Relaxed structures: IrNi3Ge2Si2

The amount of As in IrNi3Ge2Si2 was varied, by putting it in place of one Si atom (6-fold site) in cells of 32 and 16 atoms. In each cell the atoms and the lattice relaxed.

IrNi3Ge2Si2 (Pm), relaxed in PBEsol (Quantum ESPRESSO):
{"group": "Pm", "cell": {"a": 5.264, "b": 3.409, "c": 5.839, "beta": 90.37}, "sites": [["Ge", "1b", 0.3131, 0.5, 0.0889], ["Ge", "1b", 0.821, 0.5, 0.4067], ["Ir", "1b", 0.4931, 0.5, 0.6917], ["Ni", "1a", 0.0068, 0, 0.1896], ["Ni", "1a", 0.5031, 0, 0.3083], ["Ni", "1b", 0.9913, 0.5, 0.8072], ["Si", "1a", 0.1825, 0, 0.5806], ["Si", "1a", 0.689, 0, 0.9269]]}

As substituting for Si (6-fold site) in IrNi3Ge2Si2 (Pm), 12.5% As, relaxed in PBEsol (Quantum ESPRESSO):
32
Lattice="-5.2874 0 5.8273 5.3208 0 5.8582 -5.3041 6.8107 -0.0154" pbc="T T T"
Ir -2.69 1.782 1.794
Ir -2.691 4.999 1.819
Si 1.038 0 2.435
Si -4.375 3.416 2.472
Ge -0.937 1.687 3.433
Ge -6.241 5.124 3.418
Ge -0.944 5.109 3.479
Ni -2.651 0 4.033
Ni -2.62 3.389 4.037
Ni 2.689 0 4.051
Ni 0.082 0 4.691
Ni -5.251 3.43 4.711
Ni 0.053 3.381 4.726
Ge -3.665 1.725 5.306
Ge 1.685 1.708 5.323
Ge -3.62 5.103 5.308
Si -6.915 3.396 6.201
Si -1.611 3.415 6.217
As -1.611 0 6.295
Si 3.637 0 6.329
Ni -5.333 1.672 6.945
Ni -0.009 1.729 6.983
Ni -5.313 5.081 6.967
Ni -0.029 5.139 6.96
Ir -2.673 5.029 7.637
Ir -2.674 1.812 7.662
Si 1.039 0 8.285
Si -4.358 3.395 8.315
Ge -0.927 1.702 9.322
Ni -2.603 3.422 9.879
Ni 0.049 0 10.602
Ge -3.648 5.086 11.149

As substituting for Si (6-fold site) in IrNi3Ge2Si2 (Pm), 25% As, relaxed in PBEsol (Quantum ESPRESSO):
16
Lattice="-5.3027 3.443 -0.0173 5.3027 3.443 0.0173 -0.0188 -3.443 -5.8289" pbc="T T T"
As -1.647 0 -5.374
Si 3.64 0 -5.428
Ni -0.051 -1.784 -4.691
Ni -0.051 1.784 -4.691
Ir 2.587 1.63 -4.001
Ir -2.716 1.813 -4.018
Si 0.918 0 -3.355
Si 1.013 3.443 -3.389
Ge -0.956 1.726 -2.376
Ge 4.347 1.717 -2.359
Ni -2.665 3.443 -1.795
Ni 2.682 3.443 -1.801
Ni 0.042 0 -1.106
Ni 0.046 3.443 -1.15
Ge 1.632 1.749 -0.532
Ge 1.632 5.137 -0.532
